Crystal record: Cd3Pb3Se2Te4 (Cm)

Cd3Pb3Se2Te4 was modelled from Cd3Hg3Se2Te4 (Cm; itself made from CdTe by substitution) by replacing Hg by Pb.

How was it computed?
We optimised the atoms and lattice with plane-wave HSE06 in VASP, keeping the symmetry. For comparison we relaxed it with r2SCAN (VASP).

Computing times, on virtual CPUs of a shared Intel Xeon server
Method | k-points | One run
HSE06 (VASP) | 3×3×2 | 10 min on 16 CPUs
r2SCAN (VASP) | 6×6×3 | 5.7 min on 6 CPUs
r2SCAN0 (VASP) | 3×3×2 | 7.4 min on 16 CPUs
One run is the wall time to compute the 12-atom cell from scratch, at fixed geometry with those k-points, plus any analysis of its bands, orbitals and charges, which differs between methods. Semilocal runs correct the energies, forces and stresses of HSE06 (VASP) for a coarse k-mesh, and a single run's time leaves them out.

An atom moved by 1.0 Å as the cell relaxed, so its bonds may not be those that it was built with. The cell's proportions changed by 52% as it relaxed. Spin-orbit coupling is left out of the properties listed below, though the crystal holds Pb and Te. The HSE06 k-mesh is coarse, which can put its gap about 0.1 eV off.

Where are the atoms?
data_Cd3Pb3Se2Te4
_symmetry_space_group_name_H-M 'Cm'
_symmetry_Int_Tables_number 8
_cell_length_a 20.664
_cell_length_b 4.502
_cell_length_c 9.575
_cell_angle_alpha 90
_cell_angle_beta 111.41
_cell_angle_gamma 90
loop_
_atom_site_label
_atom_site_fract_x
_atom_site_fract_y
_atom_site_fract_z
Se1 0.6355 0 0.6504
Se2 0.6077 0 0.0701
Cd1 0.1206 0 0.229
Cd2 0.0622 0 0.582
Cd3 0.7045 0 0.9504
Te1 0.2945 0 0.9929
Te2 0.2564 0 0.4331
Te3 0.9845 0 0.2588
Te4 0.9505 0 0.6927
Pb1 0.461 0 0.9168
Pb2 0.394 0 0.3178
Pb3 0.7787 0 0.6558

What is known of its stability?
At 0 K, the machine-learned potential MACE-MPA-0 finds no imaginary vibration in a supercell of 24 atoms.

What does the calculation predict?
Method | Band gap (eV) | Formation energy (eV/atom) | Volume per atom (Å³)
HSE06 | 1.57 | −0.493 | 34.55
r2SCAN | 1.29 | −0.515 | 34.30

In HSE06 the gap is indirect. r2SCAN0 typically makes a semiconductor's gap 0.7 eV too wide. The hybrid r2SCAN0 in the program VASP disagrees on the band gap, giving 2.36 eV. PBEsol in the program GPAW disagrees on the band gap, giving 0.74 eV.